BaDyMn2O6 (Cmmm)

The starting structure is that of BaTbMn2O6 (Cmmm), with Tb replaced by Dy.

VASP relaxed the atoms and the lattice in PBE+U, with PBE PAW potentials (O, Mn_pv, Ba_sv_GW, Dy_3), a 520 eV cutoff, Gaussian smearing of 0.05 eV, U = 3.9 eV on Mn d and 4×4×3 k-points along the computed cell's own vectors. r2SCAN was run once at that geometry, with no U, from the same starting spins. The spins are collinear and spin–orbit coupling is left out, so no moment has an orbital part. An atom's moment is the part within a sphere round it, so the atoms' moments needn't add up to the cell's. In a test, such moments on V to Ni lay typically 0.2 to 0.4 μB from measured ordered moments. In a test, a search of spin orders like the one below ended with antiparallel spins for three in four known antiferromagnets, and with parallel ones for seven in eight ferromagnets.

Computing times, on virtual CPUs of a shared server
Method | k-points | Work | Runs | Total CPU time
PBE+U (VASP) | 4×4×3 | 1 cell of 20 atoms, relaxed | 5 | 87 min
r2SCAN (VASP) | 4×4×3 | 1 cell of 20 atoms, fixed geometry | 1 | 39 min
A total includes any relaxation, mostly from another method's geometry, and further runs for band edges, spin states, other properties or references, whose cells and meshes can differ.

A machine-learned potential finds that the relaxed structure, once disturbed, distorts and gains about 6 meV per atom or more. The 4f electrons of Dy are frozen in the core, as in Dy³⁺, so no computed moment includes theirs. By Hund's rules the free ion has 10 μB, from spin and orbit together, and a crystal's field can lower that. In a metal, r2SCAN tends to overstate moments. The PBE+U formation energy is against the pure elements, each relaxed by the same method but with no U on Mn. It includes the fitted corrections of Wang et al. (2021) that the Materials Project uses: −0.687 eV for each O and −1.668 eV for each Mn. In a test on known compounds, such values lay typically 0.05 eV per atom from measured enthalpies, and over 0.18 in one case of ten. It doesn't show whether the crystal is stable against other compounds.

The crystal is orthorhombic (Cmmm). Its 20-atom cell in JSON:
{"lattice_angstrom": [[3.8788, -3.9817, 0.0], [3.8788, 3.9817, 0.0], [0.0, 0.0, 7.7429]], "species": ["O", "O", "O", "O", "O", "O", "O", "O", "O", "O", "O", "O", "Mn", "Mn", "Mn", "Mn", "Ba", "Ba", "Dy", "Dy"], "fractional": [[0.0, 0.5, 0.2881], [0.2756, 0.2756, 0.0], [0.1843, 0.1843, 0.5], [0.5, 0.5, 0.3163], [0.8157, 0.8157, 0.5], [0.5, 0.0, 0.2881], [0.5, 0.5, 0.6837], [0.0, 0.0, 0.7691], [0.0, 0.5, 0.7119], [0.7244, 0.7244, 0.0], [0.0, 0.0, 0.2309], [0.5, 0.0, 0.7119], [0.7495, 0.7495, 0.2588], [0.2505, 0.2505, 0.2588], [0.2505, 0.2505, 0.7412], [0.7495, 0.7495, 0.7412], [0.7535, 0.2465, 0.0], [0.2465, 0.7535, 0.0], [0.7621, 0.2379, 0.5], [0.2379, 0.7621, 0.5]]}

Spin moments in μB, without the 4f electrons of Dy, in the same order of atoms:
PBE+U: −0.06 −0.04 −0.12 −0.06 −0.12 −0.06 −0.06 −0.08 −0.06 −0.04 −0.08 −0.06 3.63 3.63 3.63 3.63 0.00 0.00 0.04 0.04
r2SCAN: 0.00 0.03 −0.05 0.00 −0.05 0.00 0.00 0.00 0.00 0.03 0.00 0.00 3.40 3.40 3.40 3.40 0.00 0.00 0.03 0.03

Net spin moment of the 20-atom cell, without the 4f electrons of Dy: PBE+U gives 14.00 μB, r2SCAN gives 14.00 μB
Formation energy: PBE+U gives −2.714 eV/atom
Volume: PBE+U gives 11.96 Å³ per atom

In PBE+U the state given has parallel spins, and no gap or one of under 0.1 eV. Its spins started with sizes of 5 μB on Mn. The crystal was first relaxed from a start with parallel spins, and two other patterns of signs were then tried at that geometry. The first state is the one given. The nearest other had antiparallel spins that cancel, and lay 45 meV per atom of Mn above it. An order that wasn't tried may lie lower. The relaxation kept the symmetry of the atoms and their starting spins. Any distortions of under 0.02 Å were then averaged out.